MnFeCoNi (Amm2)

This crystal was modelled from MnFeCoPd (Cm; itself made from FePd by substitution) by replacing Pd by Ni.

How was it computed?
PBE: plane-wave DFT (GPAW), gave the structure

Computing times, on virtual CPUs of a shared server
Method | k-points | One run
PBE (GPAW) | 7×7×9 | 6.2 min on 8 CPUs
One run is the wall time to compute the 8-atom cell from scratch, at fixed geometry with those k-points, plus any analysis of its bands, orbitals and charges, which differs between methods.

The density of states is a broadened average over interpolated bands, and can be 20% or more from the value at the Fermi level itself. The formation energy's elemental references include antiferromagnetic fcc Mn. The spins were started parallel, and another order may lie lower.

Where are the atoms?
data_MnFeCoNi
_symmetry_space_group_name_H-M 'Amm2'
_symmetry_Int_Tables_number 38
_cell_length_a 4.11
_cell_length_b 5.621
_cell_length_c 8.236
_cell_angle_alpha 90
_cell_angle_beta 90
_cell_angle_gamma 90
loop_
_atom_site_label
_atom_site_fract_x
_atom_site_fract_y
_atom_site_fract_z
Mn1 0 0.2484 0.2541
Fe1 0.5 0.2487 0.4952
Co1 0 0 0.0015
Co2 0.5 0 0.748
Ni1 0 0 0.5109
Ni2 0.5 0 0.241

What does the calculation predict?
Property | PBE
Formation energy (eV/atom) | −0.004
Spin moment per atom (μB) | 2.13
Volume per atom (Å³) | 11.89
Density of states at E_F (states/eV per atom) | 0.94

It has no band gap in PBE, and the states at the Fermi level are mainly Ni d and Fe d. Local-orbital PBE in the program CP2K has no result, as it didn't converge within the allowed steps. The machine-learned potential MACE-MPA-0 has no result, as it relaxes the parent to another structure.

What has been measured?
A sample of this composition has been made, with a cell that fits Fm-3m (quoted by Kitagawa, 2022).